Tetragonal Eu2NiGa12 from first principles

The starting structure is that of Pr2NiGa12 (P4/nbm), with Pr replaced by Eu.

Method
VASP relaxed the atoms and the lattice in PBE+U, with PBE PAW potentials (Ni_pv, Ga_d, Eu), a 520 eV cutoff, Gaussian smearing of 0.1 eV, U = 6 eV on Eu f and 5×5×2 k-points along the computed cell's own vectors. The spins are collinear and spin–orbit coupling is left out, so no moment has an orbital part. An atom's moment is the part within a sphere round it, so the atoms' moments needn't add up to the cell's. In a test, a search of spin orders like the one below ended with antiparallel spins for three in four known antiferromagnets, and with parallel ones for seven in eight ferromagnets.

Computing times, on virtual CPUs of a shared Intel Xeon server
Method | k-points | Work | Runs | Total CPU time
PBE+U (VASP) | 5×5×2 | 1 cell of 30 atoms, relaxed | 8 | 46 h
A total includes any relaxation, mostly from another method's geometry, and further runs for band edges, spin states, other properties or references, whose cells and meshes can differ.

The PBE+U formation energy is against the pure elements, each relaxed by the same method, and has no fitted corrections. In a test on known compounds, such values lay typically 0.05 eV per atom from measured enthalpies, and over 0.18 in one case of ten. It doesn't show whether the crystal is stable against other compounds.

Results
Property | Method and value
Net spin moment of the 30-atom cell | PBE+U gives 28.29 μB
Formation energy | PBE+U gives −0.347 eV/atom
Volume | PBE+U gives 19.75 Å³ per atom

In PBE+U the state given has parallel spins, and no gap or one of under 0.1 eV. Its spins started with sizes of 1.5 μB on Ni and 7 μB on Eu. The crystal was first relaxed from a start with the spin of Eu opposed to those of the 3d metals, and two other patterns of signs were then tried at that geometry. The first state is the one given. The nearest other had antiparallel spins that cancel, and lay within 1 meV per atom of Eu of it, above or below. So small a difference leaves the true order open. The relaxation kept the symmetry of the atoms and their starting spins. Any distortions of under 0.02 Å were then averaged out.

Structure
The crystal is tetragonal (P4/nbm). Its 30-atom cell in POSCAR format:
Eu2NiGa12
1.0
6.0949 0 0
0 6.0949 0
0 0 15.9489
Ni Ga Eu
2 24 4
Direct
0.5 0 0
0 0.5 0
0 0 0.1782
0.5 0.5 0.1782
0.5 0.5 0.8218
0 0 0.8218
0 0 0.3352
0.5 0.5 0.3352
0.5 0.5 0.6648
0 0 0.6648
0.2499 0.7499 0.9178
0.7499 0.7501 0.9178
0.2501 0.2499 0.9178
0.7501 0.2501 0.9178
0.2501 0.7501 0.0822
0.7501 0.7499 0.0822
0.2499 0.2501 0.0822
0.7499 0.2499 0.0822
0.2974 0.7974 0.4253
0.7974 0.7026 0.4253
0.2026 0.2974 0.4253
0.7026 0.2026 0.4253
0.2026 0.7026 0.5747
0.7026 0.7974 0.5747
0.2974 0.2026 0.5747
0.7974 0.2974 0.5747
0.5 0 0.2433
0 0.5 0.2433
0 0.5 0.7567
0.5 0 0.7567

Spin moments in μB, in the same order of atoms:
PBE+U: −0.03 −0.03 0.00 0.00 0.00 0.00 0.00 0.00 0.00 0.00 −0.01 −0.01 −0.01 −0.01 −0.01 −0.01 −0.01 −0.01 0.00 0.00 0.00 0.00 0.00 0.00 0.00 0.00 6.72 6.72 6.72 6.72